Relaxed structures: NaBi

In NaBi, one Bi atom in 16 was replaced by Ge or Cd. All runs used one cell of 32 atoms, in which the atoms and the lattice relaxed.

NaBi (P4/mmm), relaxed in PBE+D3(BJ) (CP2K):
{"group": "P4/mmm", "cell": {"a": 3.414, "c": 4.801}, "sites": [["Bi", "1a", 0, 0, 0], ["Na", "1d", 0.5, 0.5, 0.5]]}

Ge substituting for Bi in NaBi (P4/mmm), 1 in 16, relaxed in PBEsol (VASP):
{"group": "Fmm2", "cell": {"a": 9.658, "b": 19.077, "c": 19.162}, "sites": [["Bi", "4a", 0, 0, 0.247], ["Bi", "4a", 0, 0, 0.5031], ["Bi", "4a", 0, 0, 0.7461], ["Bi", "8c", 0, 0.115, 0.8846], ["Bi", "8c", 0, 0.1226, 0.6238], ["Bi", "8c", 0, 0.126, 0.1275], ["Bi", "8c", 0, 0.1291, 0.3732], ["Bi", "8c", 0, 0.2441, 0.246], ["Bi", "8c", 0, 0.2479, 0.9967], ["Ge", "4a", 0, 0, 0.9865], ["Na", "8b", 0.25, 0.25, 0.1227], ["Na", "8b", 0.25, 0.25, 0.374], ["Na", "8d", 0.2401, 0, 0.3749], ["Na", "8d", 0.2405, 0, 0.1215], ["Na", "16e", 0.2426, 0.1245, 0.7503], ["Na", "16e", 0.2493, 0.1234, 0.5005]]}

Cd substituting for Bi in NaBi (P4/mmm), 1 in 16, relaxed in PBEsol (VASP):
{"group": "I4/mmm", "cell": {"a": 13.487, "c": 9.707}, "sites": [["Bi", "2b", 0, 0, 0.5], ["Bi", "4c", 0, 0.5, 0], ["Bi", "8h", 0.2499, 0.2499, 0], ["Bi", "8i", 0, 0.2409, 0], ["Bi", "8j", 0, 0.2527, 0.5], ["Cd", "2a", 0, 0, 0], ["Na", "16k", 0.1244, 0.3756, 0.25], ["Na", "16m", 0.126, 0.126, 0.2523]]}

Cd substituting for Bi in NaBi (P4/mmm), 1 in 16, relaxed in PBE+D3(BJ) (CP2K):
{"group": "I4/mmm", "cell": {"a": 13.625, "c": 9.587}, "sites": [["Bi", "2b", 0, 0, 0.5], ["Bi", "4c", 0, 0.5, 0], ["Bi", "8h", 0.2499, 0.2499, 0], ["Bi", "8i", 0, 0.2433, 0], ["Bi", "8j", 0, 0.252, 0.5], ["Cd", "2a", 0, 0, 0], ["Na", "16k", 0.1248, 0.3752, 0.25], ["Na", "16m", 0.1252, 0.1252, 0.2519]]}
